Pd2InAl (Fm-3m)

This crystal was derived from Pd2InAl (P4/mmm) by relaxing it anew from a structure of space group Fm-3m.

r2SCAN: meta-GGA DFT (our DFT code), gave the structure
PBEsol: plane-wave DFT (our DFT code), relaxed for itself

Computing times, on virtual CPUs of a shared AMD EPYC server
Method | k-points | One run
r2SCAN (our DFT code) | 11×11×11 | 26 s on 1 CPU
PBEsol (our DFT code) | 11×11×11 | 20 s on 1 CPU
TPSS (VASP) | 11×11×11 | not given
RPA@r2SCAN (VASP) | n/a | not given
One run is the wall time to compute the 4-atom cell from scratch, at fixed geometry with those k-points, plus any analysis of its bands, orbitals and charges, which differs between methods. The RPA's time for a cell covers about twenty starts of its program, on the primitive cell and several k-meshes, which count as one run.

The plasma energy is the unscreened one, from the bands' slopes on the Fermi surface, which was sampled on a fine grid of its own, and not on the k-mesh. It is not the plasmon's energy, which is shifted by transitions between bands. Among metals that have been measured, Drude fits to optical data mostly come within 10% of such values for simple and noble metals. They are up to about 40% lower for transition metals and their compounds, and lower still for strongly correlated ones. The resistivity is only the part that phonons cause in a perfect, ordered crystal, by the Boltzmann equation with harmonic phonons and no thermal expansion. In tests, half of 74 compounds measured 1.1 to 2 times r2SCAN's value, or 1.2 to 2.1 times PBEsol's, in part from their defects. A quarter measured more, carbides often several times as much, and a few about a third less than was computed.

The crystal is cubic, Fm-3m (No. 225), with a = 6.335 Å. Its sites are Al 4b (0, 0, 1/2); Pd 8c (1/4, 1/4, 1/4); In 4a (0, 0, 0).

Formation energy (eV/atom): r2SCAN gives −0.675, PBEsol gives −0.659
Volume per atom (Å³): r2SCAN gives 15.89, PBEsol gives 15.67
Resistivity from phonons at 300 K (mean over directions), in μΩ cm: r2SCAN gives 9.68, PBEsol gives 11.19
Drude plasma energy (mean over directions), in eV: r2SCAN gives 8.24, PBEsol gives 8.05

It has no band gap in r2SCAN.

At 0 K, r2SCAN finds no imaginary vibration in a supercell of 256 atoms. In r2SCAN another structure, of space group P4/mmm, lies 66 meV/atom lower. The RPA's numerical error is about 5 meV per atom in a crystal with a clear gap and 15 in one without, or at times three times that, so it doesn't resolve smaller differences. In RPA@r2SCAN (VASP), at the r2SCAN geometry, this crystal's formation energy from the elements is −0.704 eV/atom.